Relaxed structures: TaCo2

In TaCo2, one Co atom in 16 was replaced by Fe, Ni or Pt. All runs used one cell of 24 atoms, in which the atoms and the lattice relaxed.

TaCo2 (Fd-3m), spin-polarized, relaxed in PBE (Quantum ESPRESSO):
{"group": "Fd-3m", "origin": 2, "cell": {"a": 6.718}, "sites": [["Co", "16c", 0, 0, 0], ["Ta", "8b", 0.125, 0.125, 0.625]]}

Fe substituting for Co in TaCo2 (Fd-3m), 1 in 16, spin-polarized, relaxed in PBE (Quantum ESPRESSO):
{"group": "R-3m", "cell": {"a": 9.526, "c": 11.607}, "sites": [["Co", "9e", 0, 0.5, 0], ["Co", "18g", 0, 0.2499, 0.5], ["Co", "18h", 0.0837, 0.1674, 0.1651], ["Fe", "3a", 0, 0, 0], ["Ta", "6c", 0, 0, 0.375], ["Ta", "18h", 0.0027, 0.5013, 0.3745]]}

Ni substituting for Co in TaCo2 (Fd-3m), 1 in 16, spin-polarized, relaxed in PBE (Quantum ESPRESSO):
{"group": "R-3m", "cell": {"a": 9.513, "c": 11.62}, "sites": [["Co", "9e", 0, 0.5, 0], ["Co", "18g", 0, 0.2502, 0.5], ["Co", "18h", 0.0833, 0.1667, 0.1676], ["Ni", "3a", 0, 0, 0], ["Ta", "6c", 0, 0, 0.3754], ["Ta", "18h", 0.0007, 0.5004, 0.3747]]}

Pt substituting for Co in TaCo2 (Fd-3m), 1 in 16, spin-polarized, relaxed in PBE (Quantum ESPRESSO):
{"group": "R-3m", "cell": {"a": 9.533, "c": 11.796}, "sites": [["Co", "9d", 0, 0.5, 0.5], ["Co", "18f", 0, 0.2504, 0], ["Co", "18h", 0.0836, 0.1673, 0.6741], ["Pt", "3b", 0, 0, 0.5], ["Ta", "6c", 0, 0, 0.1223], ["Ta", "18h", 0.0052, 0.5026, 0.8762]]}
